Crystal record: ZrTeS5 (Amm2)

This crystal was modelled from ZrWO5 (Pmn21; itself made from Ta2O5 by substitution) by replacing W by Te, then replacing O by S.

Method
The geometry is from PBEsol (VASP, 520 eV cutoff) under symmetry constraints. Values from the machine-learned potential MACE-MPA-0 follow a separate relaxation.

Computing times, on virtual CPUs of a shared server
Method | k-points | One run
PBEsol (VASP) | 8×8×8 | 2.7 min on 4 CPUs
MACE-MPA-0 | n/a | under 1 s on 1 CPU
One run is the wall time to compute the 7-atom cell from scratch, at fixed geometry with those k-points, plus any analysis of its bands, orbitals and charges, which differs between methods.

An atom moved by 2.2 Å as the cell relaxed, so its bonds may not be those that it was built with. A machine-learned potential finds that this structure, once disturbed, distorts and gains at least 59 meV per atom. The density of states is a broadened average over interpolated bands, and can be 20% or more from the value at the Fermi level itself. The formation energy's elemental references include the S8 molecule.

Properties
Property | PBEsol | MACE-MPA-0
Formation energy (eV/atom) | −0.396 | −0.368
Volume per atom (Å³) | 29.21 | 31.98
Density of states at E_F (states/eV per atom) | 0.41 | n/a

It has no band gap in PBEsol, and the states at the Fermi level are mainly S p and Te p.

Stability
At 0 K, MACE-MPA-0 finds it unstable, with imaginary vibration at the zone centre (down to 249i cm⁻¹).

Structure
The crystal is orthorhombic (Amm2). Its primitive cell in extended XYZ format, in Å:
7
Lattice="0 0 -4.8454 8.3818 2.5175 0 8.3818 -2.5175 0" pbc="T T T"
S 11.285 0 0
S 4.863 0 0
S 16.414 0 -2.423
S 1.707 0 -2.423
S 16.578 0 0
Zr 2.395 0 0
Te 13.813 0 0